Sc2HfSiO7 (Cm)

This crystal was modelled from In2GeSiO7 (Cm; itself made from In2Ge2O7 by substitution) by replacing In by Sc, then replacing Ge by Hf.

How was it computed?
The geometry is from PBEsol (VASP, 520 eV cutoff) under symmetry constraints. Single-point runs followed with the hybrid HSEsol (VASP). Values from the machine-learned potential MACE-MPA-0+D3(BJ) follow a separate relaxation.

Computing times, on virtual CPUs of a shared server
Method | k-points | One run
PBEsol (VASP) | 5×5×5 | not given
MS2 (GPAW) | 5×5×5 | 12 min on 8 CPUs
HSEsol (VASP) | 3×3×3 | not given
MACE-MPA-0+D3(BJ) | n/a | under 1 s on 1 CPU
One run is the wall time to compute the 11-atom cell from scratch, at fixed geometry with those k-points, plus any analysis of its bands, orbitals and charges, which differs between methods.

The HSEsol k-mesh misses a band edge, which was reached by a step of 0.12 eV along the PBEsol bands.

Where are the atoms?
The crystal is monoclinic (Cm). Its primitive cell in extended XYZ format, in Å:
11
Lattice="-3.26 -4.3226 0.0003 -3.26 4.3226 0.0003 1.0346 0 -5.0441" pbc="T T T"
O -4.101 -1.604 -4.09
O -1.282 -1.367 -1.14
O -1.282 1.367 -1.14
O -4.101 1.604 -4.09
O 0.412 0 -2.652
O -3.641 0 -1.085
O -2.066 0 -3.419
Si -1.092 0 -2.056
Hf -4.209 0 -2.977
Sc -3.291 1.69 -0.024
Sc -3.291 -1.69 -0.024

What does the calculation predict?
Property | Method and value
Band gap (eV) | PBEsol gives 4.55, HSEsol gives 6.44
Formation energy (eV/atom) | PBEsol gives −3.384, MACE-MPA-0+D3(BJ) gives −3.501
Volume per atom (Å³) | PBEsol gives 12.92, MACE-MPA-0+D3(BJ) gives 13.09
Bulk modulus (GPa) | MACE-MPA-0+D3(BJ) gives 121

In PBEsol the gap is indirect; the valence edge is mainly O p; the conduction edge is mainly Sc d.

What is known of its stability?
At 0 K, MACE-MPA-0+D3(BJ) finds no imaginary vibration at the zone centre.